Relaxed structures: Hf3Pd2NiGaAl2

Films of Hf3Pd2NiGaAl2 with (010) faces were cut to different thicknesses. Each has the bulk's composition, and bare surfaces. Indices refer to the conventional cell of the ordered crystal (Amm2). On the hexagonal axes of the simpler crystal in which Al and Ga aren't told apart, (010) is of the type {10-10}. The in-plane lattice was held at the bulk's, and all atoms relaxed.

Hf3Pd2NiGaAl2 (Amm2), relaxed in PBEsol:
{"group": "Amm2", "cell": {"a": 3.425, "b": 12.16, "c": 7.068}, "sites": [["Al", "4e", 0.5, 0.1232, 0.7293], ["Ga", "2b", 0.5, 0, 0.3492], ["Hf", "2a", 0, 0, 0.9991], ["Hf", "4d", 0, 0.1948, 0.4053], ["Ni", "2a", 0, 0, 0.6017], ["Pd", "4e", 0.5, 0.1689, 0.101]]}

Hf3Pd2NiGaAl2 (Amm2), relaxed in r2SCAN+rVV10:
{"group": "Amm2", "cell": {"a": 3.438, "b": 12.169, "c": 7.079}, "sites": [["Al", "4e", 0.5, 0.1224, 0.7285], ["Ga", "2b", 0.5, 0, 0.3508], ["Hf", "2a", 0, 0, 0.9995], ["Hf", "4d", 0, 0.1953, 0.4051], ["Ni", "2a", 0, 0, 0.6016], ["Pd", "4e", 0.5, 0.1689, 0.101]]}

The (010) surface of Hf3Pd2NiGaAl2 (Amm2), 6.1 Å film, relaxed in r2SCAN:
9
Lattice="7.0974 0 0 0 3.4506 0 0 0 17.7381" pbc="T T F"
Hf 0.677 0 6.643
Pd 2.841 1.725 6.917
Al 5.474 1.725 7.247
Hf 3.625 0 8.869
Ni 6.337 0 8.869
Ga 1.006 1.725 8.869
Al 5.474 1.725 10.492
Pd 2.841 1.725 10.821
Hf 0.677 0 11.095

The (010) surface of Hf3Pd2NiGaAl2 (Amm2), 6.1 Å film, relaxed in PBEsol:
9
Lattice="7.0683 0 0 0 3.4252 0 0 0 17.7381" pbc="T T F"
Hf 0.686 0 6.659
Pd 2.831 1.713 6.915
Al 5.442 1.713 7.244
Hf 3.59 0 8.869
Ni 6.307 0 8.869
Ga 1.015 1.713 8.869
Al 5.442 1.713 10.494
Pd 2.831 1.713 10.823
Hf 0.686 0 11.079

The (010) surface of Hf3Pd2NiGaAl2 (Amm2), 6.1 Å film, relaxed in r2SCAN+rVV10:
9
Lattice="7.0788 0 0 0 3.4378 0 0 0 17.7381" pbc="T T F"
Hf 0.677 0 6.637
Pd 2.832 1.719 6.919
Al 5.458 1.719 7.235
Hf 3.614 0 8.869
Ni 6.323 0 8.869
Ga 1.005 1.719 8.869
Al 5.458 1.719 10.503
Pd 2.832 1.719 10.819
Hf 0.677 0 11.101

The (010) surface of Hf3Pd2NiGaAl2 (Amm2), 12.2 Å film, relaxed in r2SCAN:
18
Lattice="7.0974 0 0 0 3.4506 0 0 0 23.8182" pbc="T T F"
Hf 0.675 0 6.632
Pd 2.805 1.725 6.865
Al 5.468 1.725 7.244
Hf 3.584 0 8.792
Ni 6.368 0 8.87
Ga 1.046 1.725 8.912
Al 5.48 1.725 10.367
Pd 2.841 1.725 10.885
Hf 0.684 0 11.276
Hf 4.233 0 12.542
Pd 6.39 1.725 12.933
Al 1.931 1.725 13.451
Ni 2.819 0 14.949
Ga 4.594 1.725 14.906
Hf 0.035 0 15.026
Al 1.919 1.725 16.574
Pd 6.354 1.725 16.953
Hf 4.224 0 17.186

The (010) surface of Hf3Pd2NiGaAl2 (Amm2), 12.2 Å film, relaxed in PBEsol:
18
Lattice="7.0683 0 0 0 3.4252 0 0 0 23.8182" pbc="T T F"
Hf 0.686 0 6.654
Pd 2.801 1.713 6.879
Al 5.441 1.713 7.248
Hf 3.565 0 8.805
Ni 6.338 0 8.885
Ga 1.054 1.713 8.921
Al 5.446 1.713 10.384
Pd 2.827 1.713 10.893
Hf 0.674 0 11.27
Hf 4.208 0 12.548
Pd 6.361 1.713 12.925
Al 1.912 1.713 13.434
Ni 2.804 0 14.933
Ga 4.588 1.713 14.897
Hf 0.03 0 15.014
Al 1.907 1.713 16.57
Pd 6.335 1.713 16.939
Hf 4.22 0 17.164

The (010) surface of Hf3Pd2NiGaAl2 (Amm2), 12.2 Å film, relaxed in r2SCAN+rVV10:
18
Lattice="7.0788 0 0 0 3.4378 0 0 0 23.8182" pbc="T T F"
Hf 0.676 0 6.635
Pd 2.799 1.719 6.874
Al 5.451 1.719 7.247
Hf 3.571 0 8.801
Ni 6.352 0 8.874
Ga 1.044 1.719 8.917
Al 5.465 1.719 10.371
Pd 2.833 1.719 10.888
Hf 0.682 0 11.277
Hf 4.222 0 12.541
Pd 6.373 1.719 12.93
Al 1.926 1.719 13.447
Ni 2.812 0 14.944
Ga 4.584 1.719 14.901
Hf 0.031 0 15.018
Al 1.912 1.719 16.571
Pd 6.338 1.719 16.944
Hf 4.216 0 17.183

The (010) surface of Hf3Pd2NiGaAl2 (Amm2), 18.2 Å film, relaxed in r2SCAN:
27
Lattice="7.0974 0 0 0 3.4506 0 0 0 29.8982" pbc="T T F"
Hf 0.679 0 6.604
Pd 2.805 1.725 6.845
Al 5.468 1.725 7.234
Hf 3.581 0 8.772
Ni 6.368 0 8.849
Ga 1.045 1.725 8.892
Al 5.467 1.725 10.345
Pd 2.833 1.725 10.889
Hf 0.67 0 11.235
Hf 4.234 0 12.536
Pd 6.39 1.725 12.903
Al 1.941 1.725 13.445
Hf 0.007 0 14.949
Ni 2.822 0 14.949
Ga 4.606 1.725 14.949
Al 1.941 1.725 16.453
Pd 6.39 1.725 16.995
Hf 4.234 0 17.362
Hf 0.67 0 18.663
Pd 2.833 1.725 19.009
Al 5.467 1.725 19.553
Ni 6.368 0 21.049
Ga 1.045 1.725 21.006
Hf 3.581 0 21.126
Al 5.468 1.725 22.664
Pd 2.805 1.725 23.053
Hf 0.679 0 23.295

The (010) surface of Hf3Pd2NiGaAl2 (Amm2), 18.2 Å film, relaxed in PBEsol:
27
Lattice="7.0683 0 0 0 3.4252 0 0 0 29.8982" pbc="T T F"
Hf 0.69 0 6.632
Pd 2.801 1.713 6.87
Al 5.442 1.713 7.245
Hf 3.562 0 8.796
Ni 6.338 0 8.874
Ga 1.052 1.713 8.91
Al 5.435 1.713 10.373
Pd 2.819 1.713 10.904
Hf 0.663 0 11.241
Hf 4.214 0 12.553
Pd 6.362 1.713 12.909
Al 1.926 1.713 13.439
Hf 0.009 0 14.949
Ni 2.812 0 14.949
Ga 4.6 1.713 14.949
Al 1.926 1.713 16.459
Pd 6.362 1.713 16.99
Hf 4.214 0 17.345
Hf 0.663 0 18.658
Pd 2.819 1.713 18.994
Al 5.435 1.713 19.525
Ni 6.338 0 21.024
Ga 1.052 1.713 20.988
Hf 3.562 0 21.103
Al 5.442 1.713 22.653
Pd 2.801 1.713 23.028
Hf 0.69 0 23.266

The (010) surface of Hf3Pd2NiGaAl2 (Amm2), 18.2 Å film, relaxed in r2SCAN+rVV10:
27
Lattice="7.0788 0 0 0 3.4378 0 0 0 29.8982" pbc="T T F"
Hf 0.681 0 6.615
Pd 2.799 1.719 6.861
Al 5.451 1.719 7.245
Hf 3.568 0 8.788
Ni 6.352 0 8.862
Ga 1.043 1.719 8.905
Al 5.453 1.719 10.357
Pd 2.824 1.719 10.899
Hf 0.669 0 11.243
Hf 4.224 0 12.543
Pd 6.373 1.719 12.908
Al 1.935 1.719 13.447
Hf 0.005 0 14.949
Ni 2.817 0 14.949
Ga 4.596 1.719 14.949
Al 1.935 1.719 16.451
Pd 6.373 1.719 16.99
Hf 4.224 0 17.355
Hf 0.669 0 18.655
Pd 2.824 1.719 18.999
Al 5.453 1.719 19.541
Ni 6.352 0 21.037
Ga 1.043 1.719 20.994
Hf 3.568 0 21.11
Al 5.451 1.719 22.653
Pd 2.799 1.719 23.037
Hf 0.681 0 23.283
